Crystal record: SnGe2CO8 (P2/m)

SnGe2CO8 was built from SnGe2SiO8 (P2/m; itself made from GeO2 by substitution) by replacing Si by C.

Method
Structure relaxed by r2SCAN in the program VASP. Relaxed separately: PBE (VASP) and the machine-learned potential MACE-MPA-0.

Computing times, on virtual CPUs of a shared server
Method | k-points | One run
r2SCAN (VASP) | 7×11×4 | 4.9 min on 6 CPUs
PBE (VASP) | 7×11×4 | 4.1 min on 4 CPUs
r2SCAN+rVV10 (VASP) | 7×11×4 | 5.1 min on 8 CPUs
MACE-MPA-0 | n/a | under 1 s on 1 CPU
One run is the wall time to compute the 12-atom cell from scratch, at fixed geometry with those k-points, plus any analysis of its bands, orbitals and charges, which differs between methods.

An atom moved by 1.6 Å as the cell relaxed, so its bonds may not be those that it was built with. The cell's proportions changed by 47% as it relaxed. A machine-learned potential finds that this structure, once disturbed, distorts and gains at least 192 meV per atom. The formation energy's elemental references include diamond-cubic C.

Structure
{"space_group": "P2/m (No. 10)", "abc_angstrom": [4.468, 3.124, 11.283], "angles": [90, 94.67, 90], "sites": [["O", "2m", 0.2968, 0, 0.428], ["O", "2n", 0.7803, 0.5, 0.0706], ["O", "2m", 0.3307, 0, 0.1476], ["O", "2n", 0.2259, 0.5, 0.6773], ["C", "1g", 0.5, 0, 0.5], ["Ge", "2n", 0.5415, 0.5, 0.2039], ["Sn", "1a", 0, 0, 0]]}

Sn has 6 O at 2.04 to 2.13 Å; Ge has 4 O at 1.63 to 1.91 Å.

Stability
At 0 K, MACE-MPA-0 finds it unstable, with imaginary vibration at the zone centre (down to 40i cm⁻¹).

Properties
Band gap (eV): r2SCAN gives 0.18, PBE gives 0.00
Formation energy (eV/atom): r2SCAN gives −1.300, PBE gives −1.198
Volume per atom (Å³): r2SCAN gives 13.08, PBE gives 15.08, MACE-MPA-0 gives 15.54

The r2SCAN gap is so narrow that the bands may be crossed or inverted.